Relaxed structures: TiRu

In TiRu, one Ru atom in 16 was replaced by Mo, In or W. All runs used one cell of 32 atoms, in which the atoms and the lattice relaxed.

Mo substituting for Ru in TiRu (Pm-3m), 1 in 16, relaxed in r2SCAN:
{"group": "Fm-3m", "cell": {"a": 12.285}, "sites": [["Mo", "4b", 0, 0, 0.5], ["Ru", "4a", 0, 0, 0], ["Ru", "8c", 0.25, 0.25, 0.25], ["Ru", "24d", 0, 0.25, 0.25], ["Ru", "24e", 0, 0, 0.2481], ["Ti", "32f", 0.1248, 0.1248, 0.3752], ["Ti", "32f", 0.1249, 0.1249, 0.1249]]}

Mo substituting for Ru in TiRu (Pm-3m), 1 in 16, relaxed in PBEsol:
{"group": "Fm-3m", "cell": {"a": 12.201}, "sites": [["Mo", "4b", 0, 0, 0.5], ["Ru", "4a", 0, 0, 0], ["Ru", "8c", 0.25, 0.25, 0.25], ["Ru", "24d", 0, 0.25, 0.25], ["Ru", "24e", 0, 0, 0.2482], ["Ti", "32f", 0.1248, 0.1248, 0.3752], ["Ti", "32f", 0.1249, 0.1249, 0.1249]]}

Mo substituting for Ru in TiRu (Pm-3m), 1 in 16, relaxed in r2SCAN+SOC:
{"group": "Fm-3m", "cell": {"a": 12.286}, "sites": [["Mo", "4b", 0, 0, 0.5], ["Ru", "4a", 0, 0, 0], ["Ru", "8c", 0.25, 0.25, 0.25], ["Ru", "24d", 0, 0.25, 0.25], ["Ru", "24e", 0, 0, 0.2481], ["Ti", "32f", 0.1248, 0.1248, 0.3752], ["Ti", "32f", 0.1249, 0.1249, 0.1249]]}

Mo substituting for Ru in TiRu (Pm-3m), 1 in 16, relaxed in HSE06:
{"group": "Fm-3m", "cell": {"a": 12.241}, "sites": [["Mo", "4b", 0, 0, 0.5], ["Ru", "4a", 0, 0, 0], ["Ru", "8c", 0.25, 0.25, 0.25], ["Ru", "24d", 0, 0.25, 0.25], ["Ru", "24e", 0, 0, 0.2479], ["Ti", "32f", 0.1247, 0.1247, 0.3753], ["Ti", "32f", 0.1249, 0.1249, 0.1249]]}

In substituting for Ru in TiRu (Pm-3m), 1 in 16, relaxed in r2SCAN:
{"group": "Fm-3m", "cell": {"a": 12.335}, "sites": [["In", "4b", 0, 0, 0.5], ["Ru", "4a", 0, 0, 0], ["Ru", "8c", 0.25, 0.25, 0.25], ["Ru", "24d", 0, 0.25, 0.25], ["Ru", "24e", 0, 0, 0.2501], ["Ti", "32f", 0.124, 0.124, 0.124], ["Ti", "32f", 0.1288, 0.1288, 0.3712]]}

In substituting for Ru in TiRu (Pm-3m), 1 in 16, relaxed in PBEsol:
{"group": "Fm-3m", "cell": {"a": 12.252}, "sites": [["In", "4b", 0, 0, 0.5], ["Ru", "4a", 0, 0, 0], ["Ru", "8c", 0.25, 0.25, 0.25], ["Ru", "24d", 0, 0.25, 0.25], ["Ru", "24e", 0, 0, 0.2501], ["Ti", "32f", 0.1239, 0.1239, 0.1239], ["Ti", "32f", 0.1289, 0.1289, 0.3711]]}

In substituting for Ru in TiRu (Pm-3m), 1 in 16, relaxed in r2SCAN+SOC:
{"group": "Fm-3m", "cell": {"a": 12.335}, "sites": [["In", "4b", 0, 0, 0.5], ["Ru", "4a", 0, 0, 0], ["Ru", "8c", 0.25, 0.25, 0.25], ["Ru", "24d", 0, 0.25, 0.25], ["Ru", "24e", 0, 0, 0.2501], ["Ti", "32f", 0.124, 0.124, 0.124], ["Ti", "32f", 0.1288, 0.1288, 0.3712]]}

In substituting for Ru in TiRu (Pm-3m), 1 in 16, relaxed in HSE06:
{"group": "Fm-3m", "cell": {"a": 12.288}, "sites": [["In", "4b", 0, 0, 0.5], ["Ru", "4a", 0, 0, 0], ["Ru", "8c", 0.25, 0.25, 0.25], ["Ru", "24d", 0, 0.25, 0.25], ["Ru", "24e", 0, 0, 0.25], ["Ti", "32f", 0.1241, 0.1241, 0.1241], ["Ti", "32f", 0.1287, 0.1287, 0.3713]]}

W substituting for Ru in TiRu (Pm-3m), 1 in 16, relaxed in r2SCAN:
{"group": "Fm-3m", "cell": {"a": 12.289}, "sites": [["Ru", "4a", 0, 0, 0], ["Ru", "8c", 0.25, 0.25, 0.25], ["Ru", "24d", 0, 0.25, 0.25], ["Ru", "24e", 0, 0, 0.2482], ["Ti", "32f", 0.1248, 0.1248, 0.1248], ["Ti", "32f", 0.1251, 0.1251, 0.3749], ["W", "4b", 0, 0, 0.5]]}

W substituting for Ru in TiRu (Pm-3m), 1 in 16, relaxed in PBEsol:
{"group": "Fm-3m", "cell": {"a": 12.206}, "sites": [["Ru", "4a", 0, 0, 0], ["Ru", "8c", 0.25, 0.25, 0.25], ["Ru", "24d", 0, 0.25, 0.25], ["Ru", "24e", 0, 0, 0.2482], ["Ti", "32f", 0.1248, 0.1248, 0.1248], ["Ti", "32f", 0.1251, 0.1251, 0.3749], ["W", "4b", 0, 0, 0.5]]}

W substituting for Ru in TiRu (Pm-3m), 1 in 16, relaxed in r2SCAN+SOC:
{"group": "Fm-3m", "cell": {"a": 12.289}, "sites": [["Ru", "4a", 0, 0, 0], ["Ru", "8c", 0.25, 0.25, 0.25], ["Ru", "24d", 0, 0.25, 0.25], ["Ru", "24e", 0, 0, 0.2482], ["Ti", "32f", 0.1248, 0.1248, 0.1248], ["Ti", "32f", 0.1251, 0.1251, 0.3749], ["W", "4b", 0, 0, 0.5]]}

W substituting for Ru in TiRu (Pm-3m), 1 in 16, relaxed in HSE06:
{"group": "Fm-3m", "cell": {"a": 12.247}, "sites": [["Ru", "4a", 0, 0, 0], ["Ru", "8c", 0.25, 0.25, 0.25], ["Ru", "24d", 0, 0.25, 0.25], ["Ru", "24e", 0, 0, 0.248], ["Ti", "32f", 0.1248, 0.1248, 0.1248], ["Ti", "32f", 0.125, 0.125, 0.375], ["W", "4b", 0, 0, 0.5]]}
